Relaxed structures: Pt3Ni5

In Pt3Ni5, every Pt atom was replaced by Fe or Pd. Each began in the structure of Pt3Ni5, and the atoms and the lattice relaxed within its symmetry.

Pt3Ni5 (P4/mmm), spin-polarized, relaxed in BEEF-vdW (VASP):
{"group": "P4/mmm", "cell": {"a": 2.715, "c": 14.135}, "sites": [["Ni", "1a", 0, 0, 0], ["Ni", "2g", 0, 0, 0.2594], ["Ni", "2h", 0.5, 0.5, 0.3703], ["Pt", "1b", 0, 0, 0.5], ["Pt", "2h", 0.5, 0.5, 0.1299]]}

Pd3Ni5 (P4/mmm), spin-polarized, relaxed in BEEF-vdW (VASP):
{"group": "P4/mmm", "cell": {"a": 2.701, "c": 14.189}, "sites": [["Ni", "1a", 0, 0, 0], ["Ni", "2g", 0, 0, 0.2604], ["Ni", "2h", 0.5, 0.5, 0.3691], ["Pd", "1b", 0, 0, 0.5], ["Pd", "2h", 0.5, 0.5, 0.1299]]}

Fe3Ni5 (P4/mmm), held on the lattice of Pt3Ni5, spin-polarized, relaxed in PBEsol (VASP):
{"group": "P4/mmm", "cell": {"a": 2.659, "c": 13.879}, "sites": [["Fe", "1b", 0, 0, 0.5], ["Fe", "2h", 0.5, 0.5, 0.1266], ["Ni", "1a", 0, 0, 0], ["Ni", "2g", 0, 0, 0.2506], ["Ni", "2h", 0.5, 0.5, 0.3765]]}
